Relaxed structures: Pt2GeSi

In Pt2GeSi, a fraction x of the Pt atoms was replaced by Pd. Every composition used one cell of 16 atoms with 8 of these sites, and the atoms and the lattice relaxed.

PdPt3Ge2Si2 (Pm), relaxed in PBEsol:
{"group": "Pm", "cell": {"a": 5.66, "b": 3.614, "c": 12.09, "beta": 90.03}, "sites": [["Ge", "1a", 0.1809, 0, 0.7072], ["Ge", "1a", 0.6834, 0, 0.0442], ["Ge", "1b", 0.3168, 0.5, 0.4579], ["Ge", "1b", 0.3173, 0.5, 0.9564], ["Pd", "1a", 0.0004, 0, 0.9027], ["Pd", "1a", 0.9932, 0, 0.4002], ["Pt", "1a", 0.5056, 0, 0.3457], ["Pt", "1a", 0.5144, 0, 0.8422], ["Pt", "1b", 0.0046, 0.5, 0.1037], ["Pt", "1b", 0.4957, 0.5, 0.161], ["Pt", "1b", 0.507, 0.5, 0.6522], ["Pt", "1b", 0.9856, 0.5, 0.592], ["Si", "1a", 0.1855, 0, 0.2107], ["Si", "1a", 0.6828, 0, 0.5408], ["Si", "1b", 0.8124, 0.5, 0.7916], ["Si", "1b", 0.8144, 0.5, 0.2914]]}
